Relaxed structures: CdMn3Se4

Biaxial strain was applied to CdMn3Se4 in the (0001) plane. Positive strain is tensile. The atoms and the rest of the lattice relaxed, so that the only stress is the imposed one.

CdMn3Se4 (P3m1), +0.8% biaxial strain in the (0001) plane, spin-polarized, relaxed in PBE (GPAW):
{"group": "P3m1", "cell": {"a": 4.288, "c": 13.606}, "sites": [["Cd", "1b", "1/3", "2/3", 0.5012], ["Mn", "1b", "1/3", "2/3", 0.9979], ["Mn", "1c", "2/3", "1/3", 0.2424], ["Mn", "1c", "2/3", "1/3", 0.7532], ["Se", "1b", "1/3", "2/3", 0.1869], ["Se", "1b", "1/3", "2/3", 0.6986], ["Se", "1c", "2/3", "1/3", 0.4297], ["Se", "1c", "2/3", "1/3", 0.9421]]}

CdMn3Se4 (P3m1), +1.6% biaxial strain in the (0001) plane, spin-polarized, relaxed in PBE (GPAW):
{"group": "P3m1", "cell": {"a": 4.322, "c": 13.492}, "sites": [["Cd", "1b", "1/3", "2/3", 0.5004], ["Mn", "1b", "1/3", "2/3", 0.9969], ["Mn", "1c", "2/3", "1/3", 0.2412], ["Mn", "1c", "2/3", "1/3", 0.7525], ["Se", "1b", "1/3", "2/3", 0.1877], ["Se", "1b", "1/3", "2/3", 0.6998], ["Se", "1c", "2/3", "1/3", 0.4304], ["Se", "1c", "2/3", "1/3", 0.9432]]}

CdMn3Se4 (P3m1), +2.4% biaxial strain in the (0001) plane, spin-polarized, relaxed in PBE (GPAW):
{"group": "P3m1", "cell": {"a": 4.356, "c": 13.375}, "sites": [["Cd", "1b", "1/3", "2/3", 0.4995], ["Mn", "1b", "1/3", "2/3", 0.9958], ["Mn", "1c", "2/3", "1/3", 0.24], ["Mn", "1c", "2/3", "1/3", 0.7519], ["Se", "1b", "1/3", "2/3", 0.1884], ["Se", "1b", "1/3", "2/3", 0.701], ["Se", "1c", "2/3", "1/3", 0.4311], ["Se", "1c", "2/3", "1/3", 0.9443]]}

CdMn3Se4 (P3m1), +2.4% biaxial strain in the (0001) plane, other dimensions held, spin-polarized, relaxed in PBE (GPAW):
{"group": "P3m1", "cell": {"a": 4.356, "c": 13.72}, "sites": [["Cd", "1b", "1/3", "2/3", 0.5004], ["Mn", "1b", "1/3", "2/3", 0.9977], ["Mn", "1c", "2/3", "1/3", 0.2423], ["Mn", "1c", "2/3", "1/3", 0.7531], ["Se", "1b", "1/3", "2/3", 0.1871], ["Se", "1b", "1/3", "2/3", 0.6987], ["Se", "1c", "2/3", "1/3", 0.4302], ["Se", "1c", "2/3", "1/3", 0.9424]]}
